Relaxed structures: Sr2Cu3Ga4Ge

In Sr2Cu3Ga4Ge, one Ge atom in 4 was replaced by Al, In or Sn. All runs used one cell of 40 atoms, in which the atoms and the lattice relaxed.

Sr2Cu3Ga4Ge (P-4m2), relaxed in PBEsol:
{"group": "P-4m2", "cell": {"a": 4.205, "c": 10.56}, "sites": [["Cu", "1a", 0, 0, 0], ["Cu", "2g", 0, 0.5, 0.6267], ["Ga", "1c", 0.5, 0.5, 0.5], ["Ga", "1d", 0, 0, 0.5], ["Ga", "2g", 0, 0.5, 0.8591], ["Ge", "1b", 0.5, 0.5, 0], ["Sr", "2g", 0, 0.5, 0.2542]]}

Sr2Cu3Ga4Ge (P-4m2), relaxed in r2SCAN+rVV10:
{"group": "P-4m2", "cell": {"a": 4.215, "c": 10.603}, "sites": [["Cu", "1a", 0, 0, 0], ["Cu", "2g", 0, 0.5, 0.6266], ["Ga", "1c", 0.5, 0.5, 0.5], ["Ga", "1d", 0, 0, 0.5], ["Ga", "2g", 0, 0.5, 0.86], ["Ge", "1b", 0.5, 0.5, 0], ["Sr", "2g", 0, 0.5, 0.2543]]}

Sr2Cu3Ga4Ge (P-4m2), relaxed in HSE06:
{"group": "P-4m2", "cell": {"a": 4.251, "c": 10.843}, "sites": [["Cu", "1a", 0, 0, 0], ["Cu", "2g", 0, 0.5, 0.6288], ["Ga", "1c", 0.5, 0.5, 0.5], ["Ga", "1d", 0, 0, 0.5], ["Ga", "2g", 0, 0.5, 0.861], ["Ge", "1b", 0.5, 0.5, 0], ["Sr", "2g", 0, 0.5, 0.2538]]}

Sr2Cu3Ga4Ge (P-4m2), relaxed in HISS:
{"group": "P-4m2", "cell": {"a": 4.223, "c": 10.861}, "sites": [["Cu", "1a", 0, 0, 0], ["Cu", "2g", 0, 0.5, 0.63], ["Ga", "1c", 0.5, 0.5, 0.5], ["Ga", "1d", 0, 0, 0.5], ["Ga", "2g", 0, 0.5, 0.8619], ["Ge", "1b", 0.5, 0.5, 0], ["Sr", "2g", 0, 0.5, 0.2539]]}

Al substituting for Ge in Sr2Cu3Ga4Ge (P-4m2), 1 in 4, relaxed in r2SCAN:
{"group": "I-4m2", "cell": {"a": 8.484, "c": 21.257}, "sites": [["Al", "2a", 0, 0, 0], ["Cu", "8g", 0.2389, 0.2389, 0], ["Cu", "8i", 0, 0.2501, 0.1882], ["Cu", "8i", 0, 0.2505, 0.6859], ["Ga", "2c", 0, 0.5, 0.25], ["Ga", "2d", 0, 0.5, 0.75], ["Ga", "4e", 0, 0, 0.2511], ["Ga", "8h", 0.2492, 0.2508, 0.75], ["Ga", "8i", 0, 0.2482, 0.0715], ["Ga", "8i", 0, 0.2516, 0.5676], ["Ge", "2b", 0, 0, 0.5], ["Ge", "4f", 0, 0.5, 0.0025], ["Sr", "8i", 0, 0.2491, 0.3736], ["Sr", "8i", 0, 0.2519, 0.872]]}

Al substituting for Ge in Sr2Cu3Ga4Ge (P-4m2), 1 in 4, relaxed in PBEsol:
{"group": "I-4m2", "cell": {"a": 8.419, "c": 21.081}, "sites": [["Al", "2a", 0, 0, 0], ["Cu", "8g", 0.2404, 0.2404, 0], ["Cu", "8i", 0, 0.2501, 0.1879], ["Cu", "8i", 0, 0.2505, 0.6856], ["Ga", "2c", 0, 0.5, 0.25], ["Ga", "2d", 0, 0.5, 0.75], ["Ga", "4e", 0, 0, 0.251], ["Ga", "8h", 0.2491, 0.2509, 0.75], ["Ga", "8i", 0, 0.2482, 0.0719], ["Ga", "8i", 0, 0.2516, 0.5683], ["Ge", "2b", 0, 0, 0.5], ["Ge", "4f", 0, 0.5, 0.0024], ["Sr", "8i", 0, 0.2492, 0.3736], ["Sr", "8i", 0, 0.2518, 0.8721]]}

Al substituting for Ge in Sr2Cu3Ga4Ge (P-4m2), 1 in 4, relaxed in r2SCAN+rVV10:
{"group": "I-4m2", "cell": {"a": 8.439, "c": 21.178}, "sites": [["Al", "2a", 0, 0, 0], ["Cu", "8g", 0.2395, 0.2395, 0], ["Cu", "8i", 0, 0.2502, 0.188], ["Cu", "8i", 0, 0.2504, 0.6858], ["Ga", "2c", 0, 0.5, 0.25], ["Ga", "2d", 0, 0.5, 0.75], ["Ga", "4e", 0, 0, 0.2509], ["Ga", "8h", 0.2491, 0.2509, 0.75], ["Ga", "8i", 0, 0.2482, 0.0716], ["Ga", "8i", 0, 0.2516, 0.5679], ["Ge", "2b", 0, 0, 0.5], ["Ge", "4f", 0, 0.5, 0.0025], ["Sr", "8i", 0, 0.2491, 0.3735], ["Sr", "8i", 0, 0.2519, 0.872]]}

Al substituting for Ge in Sr2Cu3Ga4Ge (P-4m2), 1 in 4, relaxed in HSE06:
{"group": "I-4m2", "cell": {"a": 8.518, "c": 21.621}, "sites": [["Al", "2a", 0, 0, 0], ["Cu", "8g", 0.2397, 0.2397, 0], ["Cu", "8i", 0, 0.2498, 0.1871], ["Cu", "8i", 0, 0.2507, 0.6845], ["Ga", "2c", 0, 0.5, 0.25], ["Ga", "2d", 0, 0.5, 0.75], ["Ga", "4e", 0, 0, 0.2511], ["Ga", "8h", 0.2487, 0.2513, 0.75], ["Ga", "8i", 0, 0.2489, 0.0711], ["Ga", "8i", 0, 0.2517, 0.5672], ["Ge", "2b", 0, 0, 0.5], ["Ge", "4f", 0, 0.5, 0.0027], ["Sr", "8i", 0, 0.249, 0.3737], ["Sr", "8i", 0, 0.2514, 0.8724]]}

Al substituting for Ge in Sr2Cu3Ga4Ge (P-4m2), 1 in 4, relaxed in HISS:
{"group": "I-4m2", "cell": {"a": 8.469, "c": 21.64}, "sites": [["Al", "2a", 0, 0, 0], ["Cu", "8g", 0.2392, 0.2392, 0], ["Cu", "8i", 0, 0.2498, 0.1869], ["Cu", "8i", 0, 0.2508, 0.684], ["Ga", "2c", 0, 0.5, 0.25], ["Ga", "2d", 0, 0.5, 0.75], ["Ga", "4e", 0, 0, 0.251], ["Ga", "8h", 0.2485, 0.2515, 0.75], ["Ga", "8i", 0, 0.2495, 0.0709], ["Ga", "8i", 0, 0.2518, 0.5667], ["Ge", "2b", 0, 0, 0.5], ["Ge", "4f", 0, 0.5, 0.0029], ["Sr", "8i", 0, 0.2487, 0.3736], ["Sr", "8i", 0, 0.2513, 0.8724]]}

In substituting for Ge in Sr2Cu3Ga4Ge (P-4m2), 1 in 4, relaxed in r2SCAN:
{"group": "I-4m2", "cell": {"a": 8.528, "c": 21.251}, "sites": [["Cu", "8g", 0.2447, 0.2447, 0], ["Cu", "8i", 0, 0.2505, 0.1891], ["Cu", "8i", 0, 0.251, 0.6865], ["Ga", "2c", 0, 0.5, 0.25], ["Ga", "2d", 0, 0.5, 0.75], ["Ga", "4e", 0, 0, 0.2508], ["Ga", "8h", 0.2489, 0.2511, 0.75], ["Ga", "8i", 0, 0.2514, 0.5682], ["Ga", "8i", 0, 0.257, 0.0732], ["Ge", "2b", 0, 0, 0.5], ["Ge", "4f", 0, 0.5, 0.0018], ["In", "2a", 0, 0, 0], ["Sr", "8i", 0, 0.2467, 0.3728], ["Sr", "8i", 0, 0.2516, 0.8718]]}

In substituting for Ge in Sr2Cu3Ga4Ge (P-4m2), 1 in 4, relaxed in PBEsol:
{"group": "I-4m2", "cell": {"a": 8.461, "c": 21.076}, "sites": [["Cu", "8g", 0.2457, 0.2457, 0], ["Cu", "8i", 0, 0.2504, 0.1888], ["Cu", "8i", 0, 0.2509, 0.6863], ["Ga", "2c", 0, 0.5, 0.25], ["Ga", "2d", 0, 0.5, 0.75], ["Ga", "4e", 0, 0, 0.2508], ["Ga", "8h", 0.2488, 0.2512, 0.75], ["Ga", "8i", 0, 0.2513, 0.5689], ["Ga", "8i", 0, 0.2569, 0.0735], ["Ge", "2b", 0, 0, 0.5], ["Ge", "4f", 0, 0.5, 0.0015], ["In", "2a", 0, 0, 0], ["Sr", "8i", 0, 0.2469, 0.3727], ["Sr", "8i", 0, 0.2515, 0.8718]]}

In substituting for Ge in Sr2Cu3Ga4Ge (P-4m2), 1 in 4, relaxed in r2SCAN+rVV10:
{"group": "I-4m2", "cell": {"a": 8.481, "c": 21.17}, "sites": [["Cu", "8g", 0.2449, 0.2449, 0], ["Cu", "8i", 0, 0.2505, 0.1889], ["Cu", "8i", 0, 0.2509, 0.6863], ["Ga", "2c", 0, 0.5, 0.25], ["Ga", "2d", 0, 0.5, 0.75], ["Ga", "4e", 0, 0, 0.2507], ["Ga", "8h", 0.2489, 0.2511, 0.75], ["Ga", "8i", 0, 0.2514, 0.5684], ["Ga", "8i", 0, 0.257, 0.0733], ["Ge", "2b", 0, 0, 0.5], ["Ge", "4f", 0, 0.5, 0.0018], ["In", "2a", 0, 0, 0], ["Sr", "8i", 0, 0.2467, 0.3727], ["Sr", "8i", 0, 0.2516, 0.8718]]}

In substituting for Ge in Sr2Cu3Ga4Ge (P-4m2), 1 in 4, relaxed in HSE06:
{"group": "I-4m2", "cell": {"a": 8.56, "c": 21.627}, "sites": [["Cu", "8g", 0.2444, 0.2444, 0], ["Cu", "8i", 0, 0.2503, 0.1879], ["Cu", "8i", 0, 0.2511, 0.6852], ["Ga", "2c", 0, 0.5, 0.25], ["Ga", "2d", 0, 0.5, 0.75], ["Ga", "4e", 0, 0, 0.2507], ["Ga", "8h", 0.2485, 0.2515, 0.75], ["Ga", "8i", 0, 0.2516, 0.5678], ["Ga", "8i", 0, 0.2574, 0.0728], ["Ge", "2b", 0, 0, 0.5], ["Ge", "4f", 0, 0.5, 0.0021], ["In", "2a", 0, 0, 0], ["Sr", "8i", 0, 0.2465, 0.3728], ["Sr", "8i", 0, 0.2512, 0.872]]}

In substituting for Ge in Sr2Cu3Ga4Ge (P-4m2), 1 in 4, relaxed in HISS:
{"group": "I-4m2", "cell": {"a": 8.508, "c": 21.652}, "sites": [["Cu", "8g", 0.2437, 0.2437, 0], ["Cu", "8i", 0, 0.2502, 0.1877], ["Cu", "8i", 0, 0.2513, 0.6845], ["Ga", "2c", 0, 0.5, 0.25], ["Ga", "2d", 0, 0.5, 0.75], ["Ga", "4e", 0, 0, 0.2508], ["Ga", "8h", 0.2482, 0.2518, 0.75], ["Ga", "8i", 0, 0.2517, 0.5673], ["Ga", "8i", 0, 0.2577, 0.0726], ["Ge", "2b", 0, 0, 0.5], ["Ge", "4f", 0, 0.5, 0.0024], ["In", "2a", 0, 0, 0], ["Sr", "8i", 0, 0.2463, 0.3727], ["Sr", "8i", 0, 0.2511, 0.872]]}

Sn substituting for Ge in Sr2Cu3Ga4Ge (P-4m2), 1 in 4, relaxed in r2SCAN:
{"group": "I-4m2", "cell": {"a": 8.5, "c": 21.392}, "sites": [["Cu", "8g", 0.2475, 0.2475, 0], ["Cu", "8i", 0, 0.2505, 0.1886], ["Cu", "8i", 0, 0.2508, 0.6864], ["Ga", "2c", 0, 0.5, 0.25], ["Ga", "2d", 0, 0.5, 0.75], ["Ga", "4e", 0, 0, 0.2503], ["Ga", "8h", 0.2488, 0.2512, 0.75], ["Ga", "8i", 0, 0.2506, 0.569], ["Ga", "8i", 0, 0.2593, 0.0736], ["Ge", "2b", 0, 0, 0.5], ["Ge", "4f", 0, 0.5, 0.0007], ["Sn", "2a", 0, 0, 0], ["Sr", "8i", 0, 0.2461, 0.3721], ["Sr", "8i", 0, 0.2514, 0.8715]]}

Sn substituting for Ge in Sr2Cu3Ga4Ge (P-4m2), 1 in 4, relaxed in PBEsol:
{"group": "I-4m2", "cell": {"a": 8.432, "c": 21.219}, "sites": [["Cu", "8g", 0.2481, 0.2481, 0], ["Cu", "8i", 0, 0.2503, 0.1885], ["Cu", "8i", 0, 0.2509, 0.6862], ["Ga", "2c", 0, 0.5, 0.25], ["Ga", "2d", 0, 0.5, 0.75], ["Ga", "4e", 0, 0, 0.2504], ["Ga", "8h", 0.2487, 0.2513, 0.75], ["Ga", "8i", 0, 0.2505, 0.5697], ["Ga", "8i", 0, 0.2595, 0.0741], ["Ge", "2b", 0, 0, 0.5], ["Ge", "4f", 0, 0.5, 0.0004], ["Sn", "2a", 0, 0, 0], ["Sr", "8i", 0, 0.2462, 0.372], ["Sr", "8i", 0, 0.2512, 0.8716]]}

Sn substituting for Ge in Sr2Cu3Ga4Ge (P-4m2), 1 in 4, relaxed in r2SCAN+rVV10:
{"group": "I-4m2", "cell": {"a": 8.455, "c": 21.305}, "sites": [["Cu", "8g", 0.2476, 0.2476, 0], ["Cu", "8i", 0, 0.2504, 0.1885], ["Cu", "8i", 0, 0.2509, 0.6863], ["Ga", "2c", 0, 0.5, 0.25], ["Ga", "2d", 0, 0.5, 0.75], ["Ga", "4e", 0, 0, 0.2503], ["Ga", "8h", 0.2487, 0.2513, 0.75], ["Ga", "8i", 0, 0.2506, 0.5692], ["Ga", "8i", 0, 0.2593, 0.0737], ["Ge", "2b", 0, 0, 0.5], ["Ge", "4f", 0, 0.5, 0.0006], ["Sn", "2a", 0, 0, 0], ["Sr", "8i", 0, 0.2461, 0.3721], ["Sr", "8i", 0, 0.2513, 0.8716]]}

Sn substituting for Ge in Sr2Cu3Ga4Ge (P-4m2), 1 in 4, relaxed in HSE06:
{"group": "I-4m2", "cell": {"a": 8.523, "c": 21.806}, "sites": [["Cu", "8g", 0.2474, 0.2474, 0], ["Cu", "8i", 0, 0.2502, 0.1874], ["Cu", "8i", 0, 0.2511, 0.685], ["Ga", "2c", 0, 0.5, 0.25], ["Ga", "2d", 0, 0.5, 0.75], ["Ga", "4e", 0, 0, 0.2504], ["Ga", "8h", 0.2484, 0.2516, 0.75], ["Ga", "8i", 0, 0.2506, 0.5686], ["Ga", "8i", 0, 0.2596, 0.0732], ["Ge", "2b", 0, 0, 0.5], ["Ge", "4f", 0, 0.5, 0.0008], ["Sn", "2a", 0, 0, 0], ["Sr", "8i", 0, 0.2459, 0.3721], ["Sr", "8i", 0, 0.2511, 0.8719]]}

Sn substituting for Ge in Sr2Cu3Ga4Ge (P-4m2), 1 in 4, relaxed in HISS:
{"group": "I-4m2", "cell": {"a": 8.466, "c": 21.846}, "sites": [["Cu", "8g", 0.247, 0.247, 0], ["Cu", "8i", 0, 0.2502, 0.1869], ["Cu", "8i", 0, 0.2512, 0.6844], ["Ga", "2c", 0, 0.5, 0.25], ["Ga", "2d", 0, 0.5, 0.75], ["Ga", "4e", 0, 0, 0.2503], ["Ga", "8h", 0.2481, 0.2519, 0.75], ["Ga", "8i", 0, 0.2506, 0.5682], ["Ga", "8i", 0, 0.2598, 0.0729], ["Ge", "2b", 0, 0, 0.5], ["Ge", "4f", 0, 0.5, 0.001], ["Sn", "2a", 0, 0, 0], ["Sr", "8i", 0, 0.2458, 0.372], ["Sr", "8i", 0, 0.2511, 0.8718]]}
